Relaxed structures: In4Ga3P6As

Shear strain was applied to In4Ga3P6As between [010] and [100]. The strain is the decrease of the right angle between them, in hundredths of a radian. Indices refer to the conventional cell of the ordered crystal (Cm). Only the atoms relaxed in the strained cells.

In4Ga3P6As (Cm), +1.12% shear strain between [010] and [100], relaxed in r2SCAN:
14
Lattice="-4.0522 -0.0227 -0.0002 1.9764 -8.8547 -0.0027 0.0206 3.7393 9.2154" pbc="T T T"
P -0.047 -7.482 0.349
Ga -2.042 -3.264 1.415
P -0.016 -1.969 1.699
In -0.027 -6.528 2.69
P -2.055 -5.034 3.007
Ga -0.008 -0.982 3.861
P -2.033 0.271 4.217
Ga -2.048 -4.18 5.212
As -0.023 -2.795 5.519
In -2.011 1.383 6.522
P -2.064 -5.977 6.754
In -0.002 -1.797 7.955
P -2.031 -0.347 8.401
In 0.026 3.669 9.191

In4Ga3P6As (Cm), +1.12% shear strain between [010] and [100], relaxed in PBEsol:
14
Lattice="-4.0387 -0.0226 -0.0001 1.9699 -8.8147 -0.001 0.0205 3.7207 9.1807" pbc="T T T"
P -0.047 -7.45 0.35
Ga -2.035 -3.248 1.411
P -0.016 -1.96 1.69
In -0.027 -6.499 2.682
P -2.049 -5.014 2.996
Ga -0.007 -0.972 3.844
P -2.026 0.272 4.202
Ga -2.041 -4.163 5.195
As -0.023 -2.78 5.499
In -2.004 1.373 6.499
P -2.057 -5.955 6.732
In -0.002 -1.79 7.928
P -2.025 -0.348 8.369
In 0.026 3.649 9.155

In4Ga3P6As (Cm), +2.25% shear strain between [010] and [100], relaxed in r2SCAN:
14
Lattice="-4.0522 -0.0456 -0.0002 1.9264 -8.8433 -0.0027 0.0417 3.7393 9.2154" pbc="T T T"
P -0.095 -7.481 0.349
Ga -2.058 -3.276 1.415
P -0.032 -1.969 1.699
In -0.054 -6.528 2.69
P -2.085 -5.045 3.007
Ga -0.016 -0.982 3.861
P -2.04 0.26 4.217
Ga -2.071 -4.192 5.212
As -0.045 -2.794 5.519
In -1.996 1.371 6.522
P -2.101 -5.989 6.754
In -0.003 -1.797 7.955
P -2.036 -0.358 8.4
In 0.053 3.669 9.191

In4Ga3P6As (Cm), +2.25% shear strain between [010] and [100], relaxed in PBEsol:
14
Lattice="-4.0387 -0.0454 -0.0001 1.92 -8.8033 -0.001 0.0415 3.7207 9.1807" pbc="T T T"
P -0.095 -7.449 0.35
Ga -2.05 -3.26 1.411
P -0.032 -1.96 1.69
In -0.054 -6.499 2.682
P -2.079 -5.026 2.996
Ga -0.014 -0.972 3.844
P -2.033 0.261 4.202
Ga -2.063 -4.175 5.195
As -0.045 -2.78 5.5
In -1.989 1.362 6.499
P -2.095 -5.967 6.732
In -0.003 -1.79 7.928
P -2.03 -0.359 8.369
In 0.053 3.649 9.155

In4Ga3P6As (Cm), +3.38% shear strain between [010] and [100], relaxed in r2SCAN:
14
Lattice="-4.0522 -0.0686 -0.0002 1.8765 -8.8318 -0.0027 0.0627 3.7393 9.2154" pbc="T T T"
P -0.142 -7.481 0.349
Ga -2.074 -3.288 1.415
P -0.048 -1.969 1.699
In -0.081 -6.528 2.69
P -2.114 -5.057 3.007
Ga -0.024 -0.983 3.861
P -2.047 0.249 4.217
Ga -2.093 -4.204 5.212
As -0.068 -2.794 5.519
In -1.98 1.36 6.521
P -2.139 -6 6.755
In -0.004 -1.797 7.955
P -2.041 -0.369 8.4
In -3.972 3.6 9.191

In4Ga3P6As (Cm), +3.38% shear strain between [010] and [100], relaxed in PBEsol:
14
Lattice="-4.0387 -0.0683 -0.0002 1.8702 -8.7919 -0.001 0.0625 3.7207 9.1807" pbc="T T T"
P -0.143 -7.449 0.35
Ga -2.065 -3.272 1.411
P -0.048 -1.96 1.69
In -0.081 -6.499 2.682
P -2.109 -5.037 2.996
Ga -0.021 -0.973 3.844
P -2.04 0.25 4.202
Ga -2.085 -4.186 5.195
As -0.068 -2.78 5.5
In -1.973 1.35 6.499
P -2.133 -5.978 6.733
In -0.004 -1.79 7.928
P -2.035 -0.37 8.369
In -3.959 3.581 9.155
